Relaxed structures: TaN

In TaN, a fraction x of the Ta atoms was replaced by Nb. Every composition used one cell of 12 atoms with 6 of these sites, and the atoms and the lattice relaxed.

TaN (P-62m), relaxed in LDA (VASP):
{"group": "P-62m", "cell": {"a": 5.163, "c": 2.881}, "sites": [["N", "3f", 0, 0.3934, 0], ["Ta", "1a", 0, 0, 0], ["Ta", "2d", "1/3", "2/3", 0.5]]}

TaN (P-62m), relaxed in OFR2 (VASP):
{"group": "P-62m", "cell": {"a": 5.201, "c": 2.905}, "sites": [["N", "3f", 0, 0.6073, 0], ["Ta", "1a", 0, 0, 0], ["Ta", "2d", "1/3", "2/3", 0.5]]}

Ta2NbN3 (P-62c), relaxed in LDA (VASP):
{"group": "P-62c", "cell": {"a": 5.178, "c": 5.776}, "sites": [["N", "6g", 0, 0.3906, 0], ["Nb", "2c", "1/3", "2/3", 0.25], ["Ta", "2a", 0, 0, 0], ["Ta", "2d", "1/3", "2/3", 0.75]]}

Ta2NbN3 (P-62c), relaxed in OFR2 (VASP):
{"group": "P-62c", "cell": {"a": 5.205, "c": 5.806}, "sites": [["N", "6g", 0, 0.3913, 0], ["Nb", "2c", "1/3", "2/3", 0.25], ["Ta", "2a", 0, 0, 0], ["Ta", "2d", "1/3", "2/3", 0.75]]}

Ta2NbN3 (P-62c), relaxed in HSE06 (our DFT code):
{"group": "P-62c", "cell": {"a": 5.184, "c": 5.804}, "sites": [["N", "6g", 0, 0.3917, 0], ["Nb", "2c", "1/3", "2/3", 0.25], ["Ta", "2a", 0, 0, 0], ["Ta", "2d", "1/3", "2/3", 0.75]]}

TaNb2N3 (P-62c), relaxed in r2SCAN (our DFT code):
{"group": "P-62c", "cell": {"a": 5.218, "c": 5.808}, "sites": [["N", "6g", 0, 0.3929, 0], ["Nb", "2a", 0, 0, 0], ["Nb", "2c", "1/3", "2/3", 0.25], ["Ta", "2d", "1/3", "2/3", 0.75]]}

TaNb2N3 (P-62c), relaxed in PBEsol (our DFT code):
{"group": "P-62c", "cell": {"a": 5.19, "c": 5.776}, "sites": [["N", "6g", 0, 0.3935, 0], ["Nb", "2a", 0, 0, 0], ["Nb", "2c", "1/3", "2/3", 0.25], ["Ta", "2d", "1/3", "2/3", 0.75]]}

TaNb2N3 (P-62c), relaxed in LDA (VASP):
{"group": "P-62c", "cell": {"a": 5.192, "c": 5.765}, "sites": [["N", "6g", 0, 0.3945, 0], ["Nb", "2a", 0, 0, 0], ["Nb", "2c", "1/3", "2/3", 0.25], ["Ta", "2d", "1/3", "2/3", 0.75]]}

TaNb2N3 (P-62c), relaxed in OFR2 (VASP):
{"group": "P-62c", "cell": {"a": 5.208, "c": 5.796}, "sites": [["N", "6g", 0, 0.3926, 0], ["Nb", "2a", 0, 0, 0], ["Nb", "2c", "1/3", "2/3", 0.25], ["Ta", "2d", "1/3", "2/3", 0.75]]}

TaNb2N3 (P-62c), relaxed in HSE06 (our DFT code):
{"group": "P-62c", "cell": {"a": 5.188, "c": 5.786}, "sites": [["N", "6g", 0, 0.3929, 0], ["Nb", "2a", 0, 0, 0], ["Nb", "2c", "1/3", "2/3", 0.25], ["Ta", "2d", "1/3", "2/3", 0.75]]}

TaNb2N3 (P-62c), relaxed in HISS (our DFT code):
{"group": "P-62c", "cell": {"a": 5.169, "c": 5.779}, "sites": [["N", "6g", 0, 0.3932, 0], ["Nb", "2a", 0, 0, 0], ["Nb", "2c", "1/3", "2/3", 0.25], ["Ta", "2d", "1/3", "2/3", 0.75]]}

TaNb5N6 (P-6), relaxed in LDA (VASP):
{"group": "P-6", "cell": {"a": 5.2, "c": 5.773}, "sites": [["N", "6l", 0.0583, 0.3308, 0.2523], ["Nb", "1a", 0, 0, 0], ["Nb", "1c", "1/3", "2/3", 0], ["Nb", "1d", "1/3", "2/3", 0.5], ["Nb", "2i", "2/3", "1/3", 0.2519], ["Ta", "1b", 0, 0, 0.5]]}

TaNb5N6 (P-6), relaxed in OFR2 (VASP):
{"group": "P-6", "cell": {"a": 5.21, "c": 5.795}, "sites": [["N", "6l", 0.0577, 0.332, 0.2511], ["Nb", "1a", 0, 0, 0], ["Nb", "1c", "1/3", "2/3", 0], ["Nb", "1d", "1/3", "2/3", 0.5], ["Nb", "2i", "2/3", "1/3", 0.2516], ["Ta", "1b", 0, 0, 0.5]]}

TaNb5N6 (P-6), relaxed in HSE06 (our DFT code):
{"group": "P-6", "cell": {"a": 5.19, "c": 5.784}, "sites": [["N", "6l", 0.0579, 0.332, 0.2512], ["Nb", "1a", 0, 0, 0], ["Nb", "1c", "1/3", "2/3", 0], ["Nb", "1d", "1/3", "2/3", 0.5], ["Nb", "2i", "2/3", "1/3", 0.2521], ["Ta", "1b", 0, 0, 0.5]]}

NbN (P-62m), relaxed in LDA (VASP):
{"group": "P-62m", "cell": {"a": 5.207, "c": 2.89}, "sites": [["N", "3f", 0, 0.6085, 0], ["Nb", "1a", 0, 0, 0], ["Nb", "2d", "1/3", "2/3", 0.5]]}

NbN (P-62m), relaxed in OFR2 (VASP):
{"group": "P-62m", "cell": {"a": 5.212, "c": 2.897}, "sites": [["N", "3f", 0, 0.609, 0], ["Nb", "1a", 0, 0, 0], ["Nb", "2d", "1/3", "2/3", 0.5]]}

NbN (P-62m), relaxed in HISS (our DFT code):
{"group": "P-62m", "cell": {"a": 5.172, "c": 2.888}, "sites": [["N", "3f", 0, 0.6086, 0], ["Nb", "1a", 0, 0, 0], ["Nb", "2d", "1/3", "2/3", 0.5]]}
